Computed properties of PtAuCd2Ge2 (R-3m)

PtAuCd2Ge2 was built from PtAuHg2Ge2 (R-3m; itself made from PtIn2 by substitution) by replacing Hg by Cd.

PBE: plane-wave DFT (VASP), gave the structure
SevenNet-l3i5: machine-learned potential, relaxed for itself

Computing times, on virtual CPUs of a shared server
Method | k-points | One run
PBE (VASP) | 9×9×9 | 4.6 min on 1 CPU
SevenNet-l3i5 | n/a | under 1 s on 1 CPU
One run is the wall time to compute the 6-atom cell from scratch, at fixed geometry with those k-points, plus any analysis of its bands, orbitals and charges, which differs between methods.

A machine-learned potential finds that this structure, once disturbed, distorts and gains at least 17 meV per atom. The density of states is a broadened average over interpolated bands, and can be 20% or more from the value at the Fermi level itself.

data_PtAuCd2Ge2
_symmetry_space_group_name_H-M 'R-3m'
_symmetry_Int_Tables_number 166
_cell_length_a 4.358
_cell_length_b 4.358
_cell_length_c 23.444
_cell_angle_alpha 90
_cell_angle_beta 90
_cell_angle_gamma 120
loop_
_atom_site_label
_atom_site_fract_x
_atom_site_fract_y
_atom_site_fract_z
Ge1 0 0 0.3703
Pt1 0 0 0
Au1 0 0 0.5
Cd1 0 0 0.1176

Method | Formation energy (eV/atom) | Volume per atom (Å³) | Bulk modulus (GPa) | Density of states at E_F (states/eV per atom)
PBE | −0.180 | 21.42 | n/a | 0.34
SevenNet-l3i5 | −0.230 | 21.90 | 54 | n/a

It has no band gap in PBE.

At 0 K, SevenNet-l3i5 finds it unstable, with imaginary vibration in a supercell of 24 atoms (down to 38i cm⁻¹).